Relaxed structures: Ta3Nb3C2N4

The amount of O in Ta3Nb3C2N4 was varied, by putting it in place of one N atom (site 4 of 4) in cells of 36 and 12 atoms. In each cell the atoms and the lattice relaxed.

O substituting for N (site 4 of 4) in Ta3Nb3C2N4 (Pm), 8.33% O, relaxed in PBE (VASP):
36
Lattice="5.2217 5.8695 -0.0015 2.611 -5.8684 -4.6166 -2.6088 5.8689 -4.6159" pbc="T T T"
Ta 2.61 1.47 -7.696
Ta 2.614 4.397 -7.698
N 4.199 2.935 -7.422
N 4.208 5.888 -7.437
N 1.624 -2.935 -6.431
N 1.617 -0.003 -6.417
N 1.598 2.934 -6.432
N 1.616 5.866 -6.417
Nb 5.227 4.398 -6.15
Nb 0.014 1.446 -6.119
Nb 5.225 1.471 -6.146
Nb 0.013 4.424 -6.119
Nb 2.587 -2.935 -4.643
C 4.658 -2.934 -4.622
Ta 2.572 -0.001 -4.615
C 4.652 -0.001 -4.61
Ta 7.794 0.004 -4.618
C -0.567 2.935 -4.623
Nb 2.581 2.934 -4.621
C 4.681 2.935 -4.606
C -0.565 5.876 -4.611
Ta 2.571 5.866 -4.613
C 4.655 5.865 -4.609
Nb 2.568 8.805 -4.609
Ta 5.2 1.446 -3.091
Ta 0.009 1.473 -3.088
Ta 0.005 4.399 -3.089
Ta 5.201 4.425 -3.088
O 1.595 -2.935 -2.822
N 1.596 -0.017 -2.819
N 1.598 2.936 -2.822
N 1.596 5.868 -2.819
N 4.239 2.936 -1.814
N 4.226 5.876 -1.805
Nb 2.616 1.473 -1.538
Nb 2.616 4.4 -1.534

O substituting for N (site 4 of 4) in Ta3Nb3C2N4 (Pm), 25% O, relaxed in PBE (VASP):
12
Lattice="-5.2146 0 0.0107 2.6168 0 -4.6262 0 -5.8705 0" pbc="T T T"
C -0.553 0 -4.608
Ta 2.578 0 -4.622
Ta -0.016 -4.422 -3.089
Ta -0.016 -1.448 -3.089
O 1.597 -2.935 -2.828
N 1.593 0 -2.821
N -0.981 -2.935 -1.824
N -0.997 0 -1.8
Nb -2.592 -4.422 -1.504
Nb -2.592 -1.449 -1.504
C -3.154 -2.935 -0.002
Nb -0.023 -2.935 -0.022
